Trigonal Mg6BeSe3Te4 from first principles

This crystal was derived from Cd6HgSe3Te4 (R3m; itself made from CdTe by substitution) by replacing Cd by Mg, then replacing Hg by Be.

Our DFT code relaxed the cell in HSE06, with our DFT code's soft PAW datasets, plane waves to 420 eV, Gaussian smearing of 0.02 eV. A copy was also relaxed with r2SCAN (our DFT code) and the machine-learned potential PET-MAD-S 1.6.

Computing times, on virtual CPUs of a shared AMD EPYC server
Method | k-points | One run
HSE06 (our DFT code) | 7×7×7 | 75 s on 16 CPUs
HSE06 (VASP) | 4×4×4 | not given
r2SCAN (our DFT code) | 7×7×7 | 2.9 min on 2 CPUs
r2SCAN-L (VASP) | 7×7×7 | not given
mBJ (VASP) | 7×7×7 | not given
PET-MAD-S 1.6 | n/a | under 1 s on 1 CPU
One run is the wall time to compute the 14-atom cell from scratch, at fixed geometry with those k-points, plus any analysis of its bands, orbitals and charges, which differs between methods. Semilocal runs correct the energies, forces and stresses of HSE06 (VASP) for a coarse k-mesh, and a single run's time leaves them out.

Spin-orbit coupling is left out of the properties listed below, though the crystal holds Te.

The crystal is trigonal (R3m). Its primitive cell in extended XYZ format, in Å:
14
Lattice="4.3211 0 0 -2.1605 -3.7422 0 0 2.4948 -24.973" pbc="T T T"
Se 0 0 -2.328
Se 0 0 -13.491
Se 0 0 -23.951
Mg 2.161 -1.247 -24.726
Mg 2.161 -1.247 -3.127
Mg 0 -2.495 -7.022
Mg 0 0 -10.92
Mg 2.161 -1.247 -14.286
Mg 2.161 1.247 -18.183
Te 2.161 -1.247 -5.912
Te 0 -2.495 -9.804
Te 2.161 -1.247 -17.071
Te 2.161 1.247 -20.983
Be 0 0 -21.736

At 0 K, PBEsol in our DFT code finds a vibration that is very soft or unstable.

Method | Band gap (eV) | Formation energy (eV/atom) | Volume per atom (Å³) | Bulk modulus (GPa)
HSE06 | 2.68 | −1.081 | 28.84 | n/a
r2SCAN | 2.45 | −1.108 | 28.89 | n/a
PET-MAD-S 1.6 | n/a | −1.124 | 28.88 | 42

In HSE06 the gap is direct; the valence edge is mainly Te p; the conduction edge is mainly Mg s, Se s and Te s. PBEsol in our DFT code disagrees on the band gap, giving 1.72 eV. The hybrid DD-r2SCANH in our DFT code has no result, as it needs a permittivity, and no sound one was reached.